Relaxed structures: Ca2Nb3O8

One point defect at a time was put into Ca2Nb3O8: O vacancy (next to 2 Nb); Ca vacancy; Nb vacancy (site 2 of 2). The perfect cell has 26 atoms. Its lattice was held, and the atoms relaxed.

Ca2Nb3O8 (C2/m), relaxed in r2SCAN:
{"group": "C2/m", "cell": {"a": 11.694, "b": 6.126, "c": 5.189, "beta": 111.82}, "sites": [["Ca", "4i", 0.2322, 0.5, 0.172], ["Nb", "2a", 0, 0, 0], ["Nb", "4h", 0, 0.2861, 0.5], ["O", "4i", 0.0974, 0, 0.4106], ["O", "4i", 0.1187, 0.5, 0.4391], ["O", "8j", 0.1077, 0.223, 0.9006]]}

Ca2Nb3O8 (C2/m), relaxed in PBEsol:
{"group": "C2/m", "cell": {"a": 11.608, "b": 6.116, "c": 5.145, "beta": 111.56}, "sites": [["Ca", "4i", 0.2324, 0.5, 0.1699], ["Nb", "2a", 0, 0, 0], ["Nb", "4h", 0, 0.284, 0.5], ["O", "4i", 0.0974, 0, 0.4132], ["O", "4i", 0.1174, 0.5, 0.4356], ["O", "8j", 0.1089, 0.2225, 0.9017]]}

Ca2Nb3O8 (C2/m), relaxed in r2SCAN+rVV10:
{"group": "C2/m", "cell": {"a": 11.65, "b": 6.109, "c": 5.176, "beta": 111.89}, "sites": [["Ca", "4i", 0.2322, 0.5, 0.1714], ["Nb", "2a", 0, 0, 0], ["Nb", "4h", 0, 0.286, 0.5], ["O", "4i", 0.0978, 0, 0.4113], ["O", "4i", 0.1197, 0.5, 0.4406], ["O", "8j", 0.108, 0.2233, 0.9016]]}

A neutral O vacancy (next to 2 Nb) in Ca2Nb3O8 (C2/m), 26-atom cell, relaxed in r2SCAN:
25
Lattice="0 -6.126 0 5.8471 3.063 -0.0047 1.9971 3.063 9.6319" pbc="T T T"
Nb 5.763 2.971 0.049
O 4.242 1.652 0.413
O 4.367 -1.757 0.492
Ca 2.33 -3.133 0.864
O 0.445 0.111 2.028
Nb 5.036 1.427 2.265
O 0.629 -3.089 2.448
Nb 4.929 -1.266 2.389
O 3.626 -3.087 2.818
O 3.575 0.048 2.857
Ca 1.67 -0.026 3.966
O 5.408 1.852 4.37
Nb 3.962 3.046 4.761
O 2.478 -1.7 5.317
O 2.389 1.715 5.281
Ca 6.3 0.056 5.615
O 4.261 3.087 6.722
O 4.378 0.003 6.819
Nb 2.919 -1.328 7.241
Nb 2.88 1.303 7.194
O 7.239 3.043 7.456
O 1.611 -3.097 7.644
Ca 5.412 3.005 8.777
O 3.407 -1.709 9.113
O 3.412 1.638 9.101

A neutral O vacancy (next to 2 Nb) in Ca2Nb3O8 (C2/m), 26-atom cell, relaxed in PBEsol:
25
Lattice="0 -6.1161 0 5.8039 3.058 0.01 2.0065 3.058 9.5739" pbc="T T T"
Nb 5.727 3.02 0.033
O 4.255 1.644 0.44
O 4.274 -1.773 0.477
Ca 2.315 -3.111 0.848
O 0.424 0.045 2.015
Nb 4.984 1.395 2.289
O 0.592 -3.114 2.404
Nb 4.884 -1.35 2.384
O 3.586 -3.129 2.786
O 3.6 0.028 2.923
Ca 1.659 -0.004 3.959
O 5.396 1.842 4.35
Nb 3.949 3.047 4.751
O 2.373 1.733 5.237
O 2.478 -1.684 5.273
Ca 6.276 0.059 5.576
O 4.247 3.099 6.709
O 4.37 0.016 6.773
Nb 2.917 -1.309 7.189
Nb 2.89 1.332 7.156
O 7.215 3.06 7.449
O 1.623 -3.058 7.582
Ca 5.392 3.011 8.743
O 3.423 -1.698 9.073
O 3.424 1.657 9.056

A neutral O vacancy (next to 2 Nb) in Ca2Nb3O8 (C2/m), 26-atom cell, relaxed in r2SCAN+rVV10:
25
Lattice="0 -6.1088 0 5.8248 3.0544 -0.0096 1.9813 3.0544 9.6023" pbc="T T T"
Nb 5.74 2.964 0.039
O 4.225 1.644 0.406
O 4.344 -1.752 0.483
Ca 2.317 -3.122 0.862
O 0.446 0.11 2.022
Nb 5.017 1.423 2.257
Nb 4.91 -1.266 2.381
O 0.632 -3.082 2.462
O 3.608 -3.079 2.802
O 3.558 0.049 2.851
Ca 1.656 -0.024 3.956
O 5.388 1.846 4.355
Nb 3.946 3.046 4.744
O 2.464 -1.694 5.294
O 2.378 1.71 5.256
Ca 6.268 0.05 5.578
O 4.24 3.078 6.706
O 4.362 0.001 6.797
Nb 2.9 -1.325 7.219
Nb 2.864 1.301 7.167
O 7.198 3.036 7.419
O 1.592 -3.088 7.614
Ca 5.384 2.994 8.75
O 3.387 -1.703 9.091
O 3.392 1.632 9.076

A neutral Ca vacancy in Ca2Nb3O8 (C2/m), 26-atom cell, relaxed in r2SCAN:
25
Lattice="0 -6.126 0 5.8471 3.063 -0.0047 1.9971 3.063 9.6319" pbc="T T T"
Nb 0.016 0 0.039
O 4.478 -1.728 0.436
O 4.478 1.728 0.436
Ca 2.431 -3.063 0.798
O 6.182 3.063 1.925
O 0.495 -3.063 1.965
O 3.495 0 2.183
Nb 4.931 -1.305 2.468
Nb 4.931 1.305 2.468
O 3.58 -3.063 2.869
O 5.15 -1.594 4.381
O 5.15 1.594 4.381
Nb 3.866 -3.063 4.829
O 2.481 -1.732 5.379
O 2.481 1.732 5.379
Ca 6.291 0 5.657
O 4.323 3.063 6.75
O 4.472 0 7.037
Nb 2.953 -1.304 7.206
Nb 2.953 1.304 7.206
O 1.657 -3.063 7.697
O 7.358 3.063 7.666
Ca 5.468 3.063 8.911
O 3.45 -1.696 9.14
O 3.45 1.696 9.14

A neutral Ca vacancy in Ca2Nb3O8 (C2/m), 26-atom cell, relaxed in PBEsol:
25
Lattice="0 -6.1161 0 5.8039 3.058 0.01 2.0065 3.058 9.5739" pbc="T T T"
Nb 0.02 0 0.036
O 4.434 -1.722 0.447
O 4.434 1.722 0.447
Ca 2.422 -3.058 0.793
O 6.134 3.058 1.937
O 0.501 -3.058 1.954
O 3.466 0 2.206
Nb 4.899 -1.309 2.462
Nb 4.899 1.309 2.462
O 3.561 -3.058 2.85
O 5.137 -1.594 4.367
O 5.137 1.594 4.367
Nb 3.853 -3.058 4.804
O 2.465 -1.727 5.347
O 2.465 1.727 5.347
Ca 6.268 0 5.622
O 4.301 3.058 6.729
O 4.456 0 6.978
Nb 2.95 -1.309 7.165
Nb 2.95 1.309 7.165
O 1.664 -3.058 7.645
O 7.323 3.058 7.638
Ca 5.447 3.058 8.87
O 3.456 -1.693 9.093
O 3.456 1.693 9.093

A neutral Ca vacancy in Ca2Nb3O8 (C2/m), 26-atom cell, relaxed in r2SCAN+rVV10:
25
Lattice="0 -6.1088 0 5.8248 3.0544 -0.0096 1.9813 3.0544 9.6023" pbc="T T T"
Nb 0.025 0 0.043
O 4.462 -1.721 0.43
O 4.462 1.721 0.43
Ca 2.427 -3.054 0.787
O 6.167 3.054 1.924
O 0.499 -3.054 1.96
O 3.471 0 2.173
Nb 4.911 -1.302 2.456
Nb 4.911 1.302 2.456
O 3.561 -3.054 2.851
O 5.129 -1.59 4.369
O 5.129 1.59 4.369
Nb 3.843 -3.054 4.807
O 2.458 -1.722 5.351
O 2.458 1.722 5.351
Ca 6.26 0 5.636
O 4.298 3.054 6.73
O 4.454 0 7.024
Nb 2.932 -1.302 7.179
Nb 2.932 1.302 7.179
O 7.318 3.054 7.639
O 1.641 -3.054 7.671
Ca 5.438 3.054 8.883
O 3.433 -1.69 9.114
O 3.433 1.69 9.114

A neutral Nb vacancy (site 2 of 2) in Ca2Nb3O8 (C2/m), 26-atom cell, relaxed in r2SCAN:
25
Lattice="0 -6.126 0 5.8471 3.063 -0.0047 1.9971 3.063 9.6319" pbc="T T T"
Nb 5.747 -2.926 0.203
O 4.353 -1.754 0.247
O 4.462 1.659 0.482
Ca 2.367 -2.933 0.903
O 0.421 -0.193 1.937
O 0.478 -3.044 2.179
Nb 4.885 1.072 2.404
O 3.444 0.019 2.635
O 3.501 -3.256 2.876
Ca 1.555 0.13 3.911
O 5.307 1.659 4.327
Nb 4.022 -2.926 4.606
O 5.416 -1.754 4.562
O 2.519 -1.671 5.293
O 2.503 1.752 5.35
Ca 6.264 0.024 5.628
O 4.282 3.076 6.786
O 4.325 -0.006 6.975
Nb 2.96 -1.432 7.223
Nb 2.96 1.463 7.223
O 1.594 -0.006 7.47
O 1.637 -3.05 7.659
Ca 5.502 3.087 8.812
O 3.416 1.752 9.096
O 3.4 -1.671 9.152

A neutral Nb vacancy (site 2 of 2) in Ca2Nb3O8 (C2/m), 26-atom cell, relaxed in PBEsol:
25
Lattice="0 -6.1161 0 5.8039 3.058 0.01 2.0065 3.058 9.5739" pbc="T T T"
Nb 5.701 -2.923 0.211
O 4.311 -1.744 0.26
O 4.421 1.66 0.481
Ca 2.358 -2.938 0.896
O 0.419 -0.194 1.933
O 0.488 -3.03 2.154
Nb 4.855 1.088 2.401
O 3.418 0.028 2.638
O 3.487 -3.252 2.859
Ca 1.547 0.12 3.896
O 5.288 1.66 4.321
O 5.399 -1.744 4.542
Nb 4.008 -2.923 4.591
O 2.503 -1.673 5.263
O 2.492 1.751 5.316
Ca 6.242 0.021 5.6
O 4.272 3.067 6.749
O 4.317 -0.009 6.931
Nb 2.956 -1.431 7.183
Nb 2.956 1.457 7.183
O 1.595 -0.009 7.435
O 1.64 -3.049 7.617
Ca 5.473 3.079 8.776
O 3.419 1.751 9.049
O 3.408 -1.673 9.103

A neutral Nb vacancy (site 2 of 2) in Ca2Nb3O8 (C2/m), 26-atom cell, relaxed in r2SCAN+rVV10:
25
Lattice="0 -6.1088 0 5.8248 3.0544 -0.0096 1.9813 3.0544 9.6023" pbc="T T T"
Nb 5.729 -2.915 0.204
O 4.337 -1.741 0.251
O 4.446 1.652 0.474
Ca 2.359 -2.921 0.895
O 0.421 -0.204 1.941
O 0.479 -3.056 2.177
Nb 4.864 1.055 2.393
O 3.424 -0.002 2.62
O 3.482 -3.259 2.856
Ca 1.544 0.133 3.901
O 5.282 1.652 4.312
O 5.39 -1.741 4.535
Nb 3.999 -2.915 4.582
O 2.5 -1.66 5.271
O 2.486 1.752 5.327
Ca 6.236 0.028 5.607
O 4.263 3.072 6.761
O 4.312 -0.002 6.958
Nb 2.942 -1.424 7.199
Nb 2.942 1.461 7.199
O 1.572 -0.002 7.441
O 1.621 -3.037 7.638
Ca 5.473 3.082 8.782
O 3.384 -1.66 9.128
O 3.398 1.752 9.071
